Computed properties of In3Ag5S4 (Cm)

This crystal was built from In3Cu5O4 (Cm; itself made from Cu2O by substitution) by replacing Cu by Ag, then replacing O by S.

How was it computed?
Structure relaxed by PBEsol in a DFT program.

Computing times, on virtual CPUs of a shared Intel Xeon (Granite Rapids) server
Method | k-points | One run
PBEsol | 5×5×2 | 2.3 min on 1 CPU
One run is the wall time to compute the 12-atom cell from scratch, at fixed geometry with those k-points, plus any analysis of its bands, orbitals and charges, which differs between methods.

The cell's proportions changed by 37% as it relaxed. A machine-learned potential finds that this structure, once disturbed, distorts and gains at least 59 meV per atom. The formation energy's elemental references include the S8 molecule.

What does the calculation predict?
Property | PBEsol
Formation energy (eV/atom) | −0.022
Volume per atom (Å³) | 24.96
Highest TO phonon at Γ (cm⁻¹) | 357

It has no band gap in PBEsol. The machine-learned potential MACE-MPA-0 has no result, as it relaxes the crystal to another structure.

What is known of its stability?
At 0 K, PBEsol finds it unstable, with imaginary vibration at the zone centre (down to 42i cm⁻¹).

Where are the atoms?
The crystal is monoclinic (Cm). Its primitive cell in POSCAR format:
In3Ag5S4
1.0
4.2141 -3.5759 -0.3727
4.2141 3.5759 -0.3727
-1.3488 0 10.0556
S Ag In
4 5 3
Direct
0.5696 0.5696 0.2392
0.0377 0.0377 0.0709
0.4983 0.4983 0.7202
0.9494 0.9494 0.4947
0.7543 0.3038 0.3962
0.8506 0.8506 0.2171
0.3038 0.7543 0.3962
0.7338 0.7338 0.6195
0.2254 0.2254 0.6017
0.3217 0.3217 0.0379
0.6611 0.0942 0.8532
0.0942 0.6611 0.8532